Relaxed structures: TiTaSi4

Films of TiTaSi4 with (010) faces were cut to different thicknesses. Each has the bulk's composition, and bare surfaces. Indices refer to the conventional cell of the ordered crystal (Amm2). The in-plane lattice was held at the bulk's, and all atoms relaxed.

TiTaSi4 (Amm2), relaxed in PBEsol:
{"group": "Amm2", "cell": {"a": 3.572, "b": 3.527, "c": 13.571}, "sites": [["Si", "2a", 0, 0, 0.2534], ["Si", "2a", 0, 0, 0.5543], ["Si", "2b", 0.5, 0, 0.435], ["Si", "2b", 0.5, 0, 0.7542], ["Ta", "2b", 0.5, 0, 0.1065], ["Ti", "2a", 0, 0, 0.8966]]}

The (010) surface of TiTaSi4 (Amm2), 3.5 Å film, relaxed in PBEsol:
12
Lattice="13.571 0 0 0 3.5717 0 0 0 14.7639" pbc="T T F"
Si 13.151 0 5.747
Si 1.184 1.786 6.115
Si 9.681 1.786 6.428
Ti 7.768 0 6.707
Si 3.492 0 6.899
Ta 5.437 1.786 7.385
Ta 12.222 1.786 7.379
Si 10.277 0 7.865
Ti 0.983 0 8.057
Si 2.895 1.786 8.335
Si 7.97 1.786 8.649
Si 6.365 0 9.017

The (010) surface of TiTaSi4 (Amm2), 5.3 Å film, relaxed in PBEsol:
18
Lattice="13.571 0 0 0 3.5717 0 0 0 16.5277" pbc="T T F"
Si 12.787 0 6.354
Si 0.799 1.786 6.378
Si 3.408 0 6.52
Si 10.123 1.786 6.507
Ti 8.166 0 6.589
Ta 5.363 1.786 6.678
Ti 1.324 0 8.264
Si 6.093 0 8.264
Si 10.184 0 8.264
Si 3.301 1.786 8.264
Si 7.757 1.786 8.264
Ta 12.192 1.786 8.264
Ta 5.363 1.786 9.849
Ti 8.166 0 9.938
Si 3.408 0 10.008
Si 10.123 1.786 10.02
Si 12.787 0 10.174
Si 0.799 1.786 10.15

The (010) surface of TiTaSi4 (Amm2), 7.1 Å film, relaxed in PBEsol:
24
Lattice="13.571 0 0 0 3.5717 0 0 0 18.2916" pbc="T T F"
Si 12.763 0 6.24
Si 0.744 1.786 6.311
Si 3.491 0 6.504
Si 10.078 1.786 6.51
Ti 8.107 0 6.653
Ta 5.444 1.786 6.74
Ti 1.36 0 8.201
Si 10.149 0 8.233
Si 3.351 1.786 8.219
Ta 12.171 1.786 8.216
Si 7.708 1.786 8.337
Si 6.063 0 8.375
Si 12.848 0 9.917
Si 0.923 1.786 9.955
Si 3.363 0 10.058
Ti 8.146 0 10.09
Ta 5.385 1.786 10.076
Si 10.136 1.786 10.072
Ti 1.321 0 11.638
Ta 12.229 1.786 11.551
Si 10.276 0 11.788
Si 3.292 1.786 11.782
Si 7.529 1.786 11.98
Si 5.977 0 12.051
